Crystal record: Gd12Fe6Sn (Im-3)

The starting structure is that of Nd12Ni6Sn (Im-3), with Nd replaced by Gd, and Ni replaced by Fe.

Method
VASP relaxed the atoms and the lattice in PBE+U, with PBE PAW potentials (Fe_pv, Sn_d, Gd), a 520 eV cutoff, Gaussian smearing of 0.1 eV, U = 6 eV on Gd f and 4×4×4 k-points along the computed cell's own vectors. The spins are collinear and spin–orbit coupling is left out, so no moment has an orbital part. An atom's moment is the part within a sphere round it, so the atoms' moments needn't add up to the cell's. In a test, such moments on V to Ni lay typically 0.2 to 0.4 μB from measured ordered moments. In a test, a search of spin orders like the one below ended with antiparallel spins for three in four known antiferromagnets, and with parallel ones for seven in eight ferromagnets.

Computing times, on virtual CPUs of a shared Intel Xeon server
Method | k-points | Work | Runs | Total CPU time
PBE+U (VASP) | 4×4×4 | 1 cell of 19 atoms, relaxed | 4 | 19 h
A total includes any relaxation, mostly from another method's geometry, and further runs for band edges, spin states, other properties or references, whose cells and meshes can differ.

The PBE+U formation energy is against the pure elements, each relaxed by the same method, and has no fitted corrections. In a test on known compounds, such values lay typically 0.05 eV per atom from measured enthalpies, and over 0.18 in one case of ten. It doesn't show whether the crystal is stable against other compounds.

Results
Net spin moment of the 19-atom cell: PBE+U gives 80.44 μB
Formation energy: PBE+U gives −0.082 eV/atom
Volume: PBE+U gives 25.47 Å³ per atom

In PBE+U the state given has antiparallel spins that don't cancel, and no gap or one of under 0.1 eV. Its spins started with sizes of 3 μB on Fe and 7 μB on Gd. The crystal was first relaxed from a start with the spin of Gd opposed to those of the 3d metals, and one other pattern of signs was then tried at that geometry. The first state is the one given. The other had parallel spins, with a net moment of 91.89 μB for this cell, and lay 82 meV per atom of Fe or Gd above it. An order that wasn't tried may lie lower. The relaxation kept the symmetry of the atoms and their starting spins. Any distortions of under 0.02 Å were then averaged out.

Structure
The crystal is cubic (Im-3). Its 19-atom cell in extended XYZ format, in Å:
19
Lattice="-4.9458 4.9458 4.9458 4.9458 -4.9458 4.9458 4.9458 4.9458 -4.9458" pbc="T T T"
Fe 0 4.946 1.075
Fe 0 3.871 4.946
Fe 3.871 4.946 0
Fe 4.946 1.075 0
Fe 1.075 0 4.946
Fe 4.946 0 3.871
Sn 0 0 0
Gd 1.921 6.935 0
Gd 1.989 4.946 3.024
Gd 0 1.921 2.957
Gd -1.989 4.946 3.024
Gd 4.946 3.024 1.989
Gd 2.957 0 1.921
Gd 4.946 3.024 -1.989
Gd 0 1.921 6.935
Gd 6.935 0 1.921
Gd 3.024 1.989 4.946
Gd 1.921 2.957 0
Gd 3.024 -1.989 4.946

Spin moments in μB, in the same order of atoms:
PBE+U: −1.86 −1.86 −1.86 −1.86 −1.86 −1.86 −0.10 7.06 7.06 7.06 7.06 7.06 7.06 7.06 7.06 7.06 7.06 7.06 7.06